Magnetic moments of Na3TlNi4F12 (Amm2)

The starting structure is that of KNa3Mg4F12 (Pm), with Mg replaced by Ni, the Na on one of its sites replaced by Tl, and K replaced by Na.

Method
VASP relaxed the atoms and the lattice in PBE+U, with PBE PAW potentials (F, Na_pv, Ni_pv, Tl_d), a 520 eV cutoff, Gaussian smearing of 0.05 eV, U = 6.2 eV on Ni d and 4×3×4 k-points along the computed cell's own vectors. r2SCAN was run once at that geometry, with no U, from the same starting spins. The spins are collinear and spin–orbit coupling is left out, so no moment has an orbital part. An atom's moment is the part within a sphere round it, so the atoms' moments needn't add up to the cell's. In a test, such moments on V to Ni lay typically 0.2 to 0.4 μB from measured ordered moments. In a test, a search of spin orders like the one below ended with antiparallel spins for three in four known antiferromagnets, and with parallel ones for seven in eight ferromagnets.

Computing times, on virtual CPUs of a shared Intel Xeon server
Method | k-points | Work | Runs | Total CPU time
PBE+U (VASP) | 4×3×4 | 1 cell of 20 atoms, relaxed | 6 | 2.7 h
r2SCAN (VASP) | 4×3×4 | 1 cell of 20 atoms, fixed geometry | 1 | 45 min
A total includes any relaxation, mostly from another method's geometry, and further runs for band edges, spin states, other properties or references, whose cells and meshes can differ.

The PBE+U formation energy is against the pure elements, each relaxed by the same method but with no U on Ni. It includes the fitted corrections of Wang et al. (2021) that the Materials Project uses: −0.462 eV for each F and −2.541 eV for each Ni. In a test on known compounds, such values lay typically 0.05 eV per atom from measured enthalpies, and over 0.18 in one case of ten. It doesn't show whether the crystal is stable against other compounds.

Structure
The crystal is orthorhombic (Amm2). Its 20-atom cell in extended XYZ format, in Å:
20
Lattice="5.6138 0 -0.0283 0 7.976 0 -0.0493 0 5.6137" pbc="T T T"
F 1.165 1.804 1.175
F 1.679 5.626 3.892
F 4.394 6.172 4.416
F 3.959 1.585 1.62
F 4.394 1.804 4.416
F 3.959 6.391 1.62
F 1.165 6.172 1.175
F 1.679 2.35 3.892
F 2.909 3.988 0.362
F 5.214 3.988 2.675
F 2.468 0 5.226
F 0.347 0 3.098
Na 2.706 0 2.869
Na -0.042 0 5.606
Na 2.865 3.988 2.71
Ni -0.021 1.947 2.813
Ni 2.751 6.029 5.596
Ni -0.021 6.029 2.813
Ni 2.751 1.947 5.596
Tl -0.001 3.988 5.565

Spin moments in μB, in the same order of atoms:
PBE+U: 0.00 0.00 0.00 0.00 0.00 0.00 0.00 0.00 0.00 0.00 0.00 0.00 0.00 0.00 0.00 1.83 1.83 −1.83 −1.83 0.00
r2SCAN: 0.00 0.00 0.00 0.00 0.00 0.00 0.00 0.00 0.00 0.00 0.00 0.00 0.00 0.00 0.00 1.74 1.74 −1.74 −1.74 0.00

Results
Net spin moment of the 20-atom cell: PBE+U gives 0.00 μB, r2SCAN gives 0.00 μB
Formation energy: PBE+U gives −2.502 eV/atom
Volume: PBE+U gives 12.57 Å³ per atom

In PBE+U the state given has antiparallel spins that cancel, and a gap at the computed k-points. Its spins started with sizes of 3 μB on Ni. The crystal was first relaxed from a start with parallel spins, and two other patterns of signs were then tried at that geometry. The lower lay 31 meV per atom of Ni below the first state, so it was relaxed in its turn and is the one given. The first had parallel spins, with a net moment of 8.00 μB for this cell. An order that wasn't tried may lie lower. The relaxation kept the symmetry of the atoms and their starting spins. Any distortions of under 0.02 Å were then averaged out. The crystal started in the space group Pm and ended in Amm2. That change may belong to this one state at 0 K, and need not be seen in a sample.